Relaxed structures: Zn2SSe

The crystal structure of Zn2SSe was changed from Cm to R3m or P-4m2. The composition was held, and the atoms and the lattice relaxed within each structure's symmetry.

Zn2SSe (Cm), relaxed in PBEsol (VASP):
{"group": "Cm", "cell": {"a": 14.402, "b": 3.884, "c": 6.721, "beta": 117.75}, "sites": [["S", "2a", 0.0649, 0, 0.3993], ["S", "2a", 0.3104, 0.5, 0.4775], ["Se", "2a", 0.0604, 0.5, 0.8918], ["Se", "2a", 0.3151, 0, 0.9818], ["Zn", "2a", 0.0053, 0.5, 0.1823], ["Zn", "2a", 0.249, 0, 0.575], ["Zn", "2a", 0.2505, 0.5, 0.092], ["Zn", "2a", 0.4943, 0.5, 0.6502]]}

Zn2SSe (R3m), relaxed in PBEsol (VASP):
{"group": "R3m", "cell": {"a": 3.888, "c": 19.065}, "sites": [["S", "3a", 0, 0, 0.8745], ["Se", "3a", 0, 0, 0.3757], ["Zn", "3a", 0, 0, 0.5038], ["Zn", "3a", 0, 0, 0.9961]]}
